Crystal record: Sc6BiSb (P-6m2)

This crystal was derived from Ti6BiSb (P-6m2; itself made from Ti3Bi by substitution) by replacing Ti by Sc.

How was it computed?
The geometry is from PBE (VASP, 450 eV cutoff) under symmetry constraints. Single-point runs followed with rSCAN (VASP). Values from the machine-learned potential SevenNet-l3i5 follow a separate relaxation.

Computing times, on virtual CPUs of a shared server
Method | k-points | One run
PBE (VASP) | 7×7×8 | 3.8 min on 1 CPU
rSCAN (VASP) | 7×7×8 | 5.1 min on 4 CPUs
SevenNet-l3i5 | n/a | under 1 s on 1 CPU
One run is the wall time to compute the 8-atom cell from scratch, at fixed geometry with those k-points, plus any analysis of its bands, orbitals and charges, which differs between methods.

The density of states is a broadened average over interpolated bands, and can be 20% or more from the value at the Fermi level itself.

Where are the atoms?
The crystal is hexagonal (P-6m2). Its primitive cell in extended XYZ format, in Å:
8
Lattice="6.4597 0 0 -3.2298 5.5942 0 0 0 5.123" pbc="T T T"
Sc 1.621 0.936 2.561
Sc 4.839 0.936 2.561
Sc 3.23 3.723 2.561
Sc 1.628 4.669 0
Sc -1.628 4.669 0
Sc 0 1.85 0
Sb 3.23 1.865 0
Bi 0 3.73 2.561

What does the calculation predict?
Formation energy (eV/atom): PBE gives −0.410, SevenNet-l3i5 gives −0.436
Volume per atom (Å³): PBE gives 23.14, SevenNet-l3i5 gives 23.28
Bulk modulus (GPa): SevenNet-l3i5 gives 71
Density of states at E_F (states/eV per atom): PBE gives 1.39, rSCAN gives 1.27

It has no band gap in PBE, and the states at the Fermi level are mainly Sc d.

What is known of its stability?
At 0 K, SevenNet-l3i5 finds no imaginary vibration in a supercell of 64 atoms.